Relaxed structures: In3Al2P4As

Films of In3Al2P4As with (100) faces were cut to different thicknesses. Each has the bulk's composition, and bare surfaces. Indices refer to the conventional cell of the ordered crystal (C2). The in-plane lattice was held at the bulk's, and all atoms relaxed.

In3Al2P4As (C2), relaxed in PBEsol (VASP):
{"group": "C2", "cell": {"a": 12.836, "b": 5.752, "c": 9.067, "beta": 134.86}, "sites": [["Al", "4c", 0.2041, 0.6924, 0.31], ["As", "2a", 0, 0.9174, 0], ["In", "2b", 0, 0.7008, 0.5], ["In", "4c", 0.0977, 0.2078, 0.8979], ["P", "4c", 0.115, 0.4497, 0.4134], ["P", "4c", 0.2036, 0.966, 0.7946]]}

The (100) surface of In3Al2P4As (C2), 4.5 Å film, relaxed in r2SCAN (VASP):
10
Lattice="5.7676 0 0 0 9.0855 0 0 0 16.7149" pbc="T T F"
P 3.589 1.256 6.34
P 0.043 7.021 7.291
Al 4.498 2.923 7.71
In 1.794 2.016 7.795
As 2.904 4.536 8.357
In 4.645 9.079 8.357
In 1.794 7.056 8.92
Al 4.498 6.148 9.005
P 0.043 2.05 9.424
P 3.589 7.816 10.375

The (100) surface of In3Al2P4As (C2), 4.5 Å film, relaxed in PBEsol (VASP):
10
Lattice="5.7523 0 0 0 9.0673 0 0 0 16.7149" pbc="T T F"
P 3.694 1.343 6.363
P 0.157 7.07 7.255
In 1.711 2.027 7.596
Al 4.434 2.939 7.939
As 2.688 4.527 8.357
In 4.643 9.06 8.357
Al 4.434 6.114 8.776
In 1.711 7.027 9.119
P 0.157 1.984 9.46
P 3.694 7.71 10.351

The (100) surface of In3Al2P4As (C2), 9.1 Å film, relaxed in r2SCAN (VASP):
20
Lattice="5.7676 0 0 0 9.0855 0 0 0 21.2643" pbc="T T F"
P 2.63 0.257 6.609
Al 4.92 6.457 7.117
P 0.954 8.01 7.171
In 1.893 2.274 7.907
As 3.31 4.474 7.999
In 4.473 8.964 8.467
In 1.735 6.373 9.119
P 0.052 1.773 9.557
Al 4.452 3.664 10.055
P 2.979 8.186 10.439
P 0.095 5.422 10.826
Al 1.568 0.857 11.209
P 2.935 2.749 11.707
In 4.619 7.234 12.145
In 1.589 4.643 12.798
As 0.426 0.048 13.265
In 4.776 2.248 13.358
P 3.837 5.598 14.094
Al 2.036 7.15 14.147
P 5.514 4.265 14.656

The (100) surface of In3Al2P4As (C2), 9.1 Å film, relaxed in PBEsol (VASP):
20
Lattice="5.7523 0 0 0 9.0673 0 0 0 21.2643" pbc="T T F"
P 2.64 0.152 6.619
P 0.927 7.954 7.245
Al 4.889 6.365 7.391
In 1.911 2.158 7.931
As 3.265 4.413 7.944
In 4.454 8.944 8.524
In 1.791 6.346 9.134
P 0.053 1.762 9.588
Al 4.427 3.665 10.016
P 2.967 8.159 10.491
P 0.09 5.421 10.773
Al 1.551 0.848 11.249
P 2.929 2.751 11.677
In 4.667 7.234 12.13
In 1.578 4.637 12.74
As 0.389 0.1 13.321
In 4.787 2.355 13.333
Al 2.013 7.215 13.873
P 3.804 5.626 14.02
P 5.516 4.361 14.646

The (100) surface of In3Al2P4As (C2), 13.6 Å film, relaxed in r2SCAN (VASP):
30
Lattice="5.7676 0 0 0 9.0855 0 0 0 25.8138" pbc="T T F"
P 2.666 0.3 6.528
Al 5.032 6.379 7.116
P 1.013 8.01 7.091
In 1.959 2.314 7.842
As 3.337 4.509 8.109
In 4.547 8.975 8.347
In 1.674 6.382 9.153
P 0.1 1.806 9.463
Al 4.508 3.642 10.137
P 3.02 8.233 10.285
P 0.119 5.375 10.979
Al 1.674 0.935 11.07
P 3.072 2.728 11.817
In 4.498 7.223 12.064
In 1.598 4.529 12.907
As 0.386 9.072 12.907
In 4.498 1.835 13.75
P 3.072 6.33 13.997
Al 1.674 8.123 14.744
P 0.119 3.682 14.834
P 3.02 0.825 15.529
Al 4.508 5.415 15.677
P 0.1 7.252 16.35
In 1.674 2.676 16.661
In 4.547 0.082 17.467
As 3.337 4.548 17.705
In 1.959 6.744 17.972
P 1.013 1.047 18.723
Al 5.032 2.678 18.697
P 2.666 8.758 19.286

The (100) surface of In3Al2P4As (C2), 13.6 Å film, relaxed in PBEsol (VASP):
30
Lattice="5.7523 0 0 0 9.0673 0 0 0 25.8138" pbc="T T F"
P 2.674 0.206 6.563
P 0.973 7.953 7.15
Al 4.889 6.379 7.185
In 1.993 2.235 7.86
As 3.313 4.481 8.098
In 4.547 8.969 8.405
In 1.68 6.369 9.167
P 0.113 1.813 9.475
Al 4.504 3.653 10.132
P 3.022 8.205 10.31
P 0.137 5.375 10.984
Al 1.684 0.939 11.074
P 3.08 2.734 11.817
In 4.501 7.204 12.078
In 1.604 4.52 12.907
As 0.393 9.053 12.907
In 4.501 1.835 13.736
P 3.08 6.305 13.996
Al 1.684 8.1 14.74
P 0.137 3.665 14.83
P 3.022 0.834 15.504
Al 4.504 5.387 15.681
P 0.113 7.227 16.339
In 1.68 2.671 16.646
In 4.547 0.07 17.409
As 3.313 4.559 17.716
In 1.993 6.805 17.954
Al 4.889 2.661 18.629
P 0.973 1.087 18.664
P 2.674 8.834 19.251

The (100) surface of In3Al2P4As (C2), 18.2 Å film, relaxed in r2SCAN (VASP):
40
Lattice="5.7676 0 0 0 9.0855 0 0 0 30.3633" pbc="T T F"
P 2.678 0.288 6.518
Al 5.012 6.388 7.08
P 1.018 7.999 7.076
In 1.983 2.299 7.842
As 3.367 4.49 8.113
In 4.561 8.977 8.336
In 1.706 6.38 9.127
P 0.127 1.792 9.465
Al 4.541 3.627 10.141
P 3.036 8.233 10.275
P 0.149 5.383 10.948
Al 1.684 0.924 11.085
P 3.104 2.699 11.821
In 4.544 7.243 12.036
In 1.651 4.536 12.852
As 0.414 9.074 12.948
In 4.485 1.81 13.794
P 3.11 6.349 13.953
P 0.133 3.711 14.734
Al 1.722 8.104 14.777
P 3.017 0.797 15.629
Al 4.605 5.489 15.586
P 0.226 7.244 16.411
In 1.601 2.698 16.57
As 3.298 4.519 17.415
In 4.535 9.057 17.511
In 1.66 6.35 18.327
P 0.221 1.809 18.542
Al 4.567 3.584 19.279
P 3.033 8.211 19.416
P 0.152 5.36 20.088
Al 1.657 0.881 20.222
P 3.01 2.716 20.898
In 4.59 7.213 21.236
In 1.677 4.616 22.027
As 0.483 0.018 22.251
In 4.867 2.209 22.521
P 3.902 5.594 23.287
Al 2.128 7.205 23.284
P 5.562 4.22 23.846

The (100) surface of In3Al2P4As (C2), 18.2 Å film, relaxed in PBEsol (VASP):
40
Lattice="5.7523 0 0 0 9.0673 0 0 0 30.3633" pbc="T T F"
P 2.68 0.197 6.556
Al 4.856 6.4 7.15
P 0.972 7.946 7.142
In 2.015 2.224 7.864
As 3.345 4.464 8.109
In 4.557 8.981 8.4
In 1.709 6.367 9.144
P 0.139 1.805 9.484
Al 4.535 3.64 10.147
P 3.033 8.208 10.304
P 0.164 5.388 10.957
Al 1.689 0.929 11.097
P 3.112 2.702 11.83
In 4.546 7.233 12.054
In 1.655 4.526 12.852
As 0.418 9.065 12.963
In 4.479 1.814 13.8
P 3.109 6.33 13.949
P 0.149 3.7 14.731
Al 1.732 8.087 14.783
P 3.026 0.799 15.633
Al 4.608 5.48 15.581
P 0.233 7.237 16.414
In 1.603 2.685 16.563
As 3.294 4.502 17.4
In 4.531 9.04 17.512
In 1.669 6.333 18.309
P 0.236 1.797 18.533
Al 4.565 3.57 19.267
P 3.04 8.178 19.406
P 0.157 5.358 20.059
Al 1.659 0.859 20.216
P 3.015 2.694 20.88
In 4.585 7.199 21.22
In 1.681 4.585 21.963
As 0.469 0.035 22.254
In 4.892 2.275 22.499
P 3.848 5.62 23.222
Al 1.98 7.166 23.214
P 5.557 4.302 23.808
